Computed properties of Zn3CdO2SeS (P1)

Zn3CdO2SeS was built from Cd2OS (I-42d) by replacing 75% of the Cd by Zn in an ordered pattern, then replacing 50% of the S by Se in an ordered pattern.

How was it computed?
Structure relaxed by r2SCAN in our DFT code. Also run on that structure: the hybrid HSE06 (our DFT code). Relaxed separately: PBEsol (our DFT code).

Computing times, on virtual CPUs of a shared AMD EPYC server
Method | k-points | One run
r2SCAN (our DFT code) | 7×7×7 | 4 min on 1 CPU
PBEsol (our DFT code) | 7×7×7 | 2.8 min on 1 CPU
r2SCAN+D3(BJ)-ATM (our DFT code) | 7×7×7 | 2.4 min on 1 CPU
mTASK (VASP) | 7×7×7 | not given
SCAN0 (VASP) | 4×4×4 | not given
HSE06 (our DFT code) | 4×4×4 | 2.7 min on 1 CPU
One run is the wall time to compute the 8-atom cell from scratch, at fixed geometry with those k-points, plus any analysis of its bands, orbitals and charges, which differs between methods.

The formation energy's elemental references include the S8 molecule.

Where are the atoms?
Triclinic, P1 (No. 1), with a = 5.108 Å, b = 5.214 Å, c = 6.156 Å, α = 112.7°, β = 114.1°, γ = 90.3°
O (0.272, 0.780, 0.520), (0.002, 0.969, 0.981)
Se (0.733, 0.243, 0.511)
S (0.472, 0.506, 0.990)
Zn (0.140, 0.065, 0.755), (0.311, 0.865, 0.243), (0.626, 0.692, 0.757)
Cd (0.943, 0.379, 0.242)

What does the calculation predict?
Property | Method and value
Band gap (eV) | r2SCAN gives 1.12, HSE06 gives 1.81, PBEsol gives 0.61
Formation energy (eV/atom) | r2SCAN gives −1.126, PBEsol gives −0.966
Volume per atom (Å³) | r2SCAN gives 16.93, PBEsol gives 16.71
Bulk modulus (GPa) | PBEsol gives 94
Harmonic-mean electron mass (m_e) | r2SCAN gives 0.137, PBEsol gives 0.091

In r2SCAN the gap is direct; the valence edge is mainly Se p, S p and O p. SCAN0 typically makes a semiconductor's gap 0.7 eV too wide. The hybrid SCAN0 in the program VASP disagrees on the band gap, giving 2.72 eV.

What is known of its stability?
At 0 K, r2SCAN finds no imaginary vibration at the zone centre. Its r2SCAN energy of mixing from Zn3CdO2S2 and Zn3CdO2Se2 in the C2 structure is +4 meV/atom.